Crystal record: Ba5V4O15 (P-3m1)

This crystal was built from Ba5Nb4O15 (P-3m1) by replacing Nb by V.

Structure relaxed by r2SCAN in our DFT code. Also run on that structure: the hybrid HSE06 (VASP) and PBEsol+U (Quantum ESPRESSO; U = 3.25 eV on V 3d with atomic projectors). Relaxed separately: PBEsol (our DFT code).

Computing times, on virtual CPUs of a shared AMD EPYC server
Method | k-points | One run
r2SCAN (our DFT code) | 5×5×2 | 47 s on 1 CPU
PBEsol (our DFT code) | 5×5×2 | 29 s on 1 CPU
PBEsol+U (Quantum ESPRESSO) | 5×5×2 | not given
HLE17 (VASP) | 5×5×2 | not given
r2SCAN+D3(BJ) (our DFT code) | 5×5×2 | 28 s on 1 CPU
N12-SX (VASP) | 3×3×1 | not given
HSE06 (VASP) | 3×3×1 | not given
One run is the wall time to compute the 24-atom cell from scratch, at fixed geometry with those k-points, plus any analysis of its bands, orbitals and charges, which differs between methods.

A machine-learned potential finds that this structure, once disturbed, distorts and gains at least 65 meV per atom.

The crystal is trigonal, P-3m1 (No. 164), with a = 5.628 Å, c = 11.497 Å. Its sites are O 3e (0, 1/2, 0), 6i (0.1563, 0.3127, 0.3840), 6i (0.3516, 0.1758, 0.1911); V 2c (0, 0, 0.3198), 2d (2/3, 1/3, 0.1085); Ba 1a (0, 0, 0), 2d (1/3, 2/3, 0.1935), 2d (2/3, 1/3, 0.4141). V has 6 O at 1.69 to 2.26 Å.

Property | Method and value
Band gap (eV) | r2SCAN gives 1.69, HSE06 gives 2.65, PBEsol gives 1.47, PBEsol+U gives 1.53
Formation energy (eV/atom) | r2SCAN gives −2.947, PBEsol gives −2.789
Volume per atom (Å³) | r2SCAN gives 13.14, PBEsol gives 12.79
Bulk modulus (GPa) | PBEsol gives 112
Harmonic-mean electron mass (m_e) | r2SCAN gives 1.316, PBEsol gives 1.121
Harmonic-mean hole mass (m_e) | r2SCAN gives 1.35, PBEsol gives 1.24
Mean electronic permittivity | PBEsol gives 6.35
Shear modulus (GPa) | PBEsol gives 40
Debye temperature from elasticity (K) | PBEsol gives 365

In r2SCAN the gap is direct; the valence edge is mainly O p; the conduction edge is mainly V d and O p.

At 0 K, r2SCAN finds it unstable, with imaginary vibration at the zone centre (down to 334i cm⁻¹).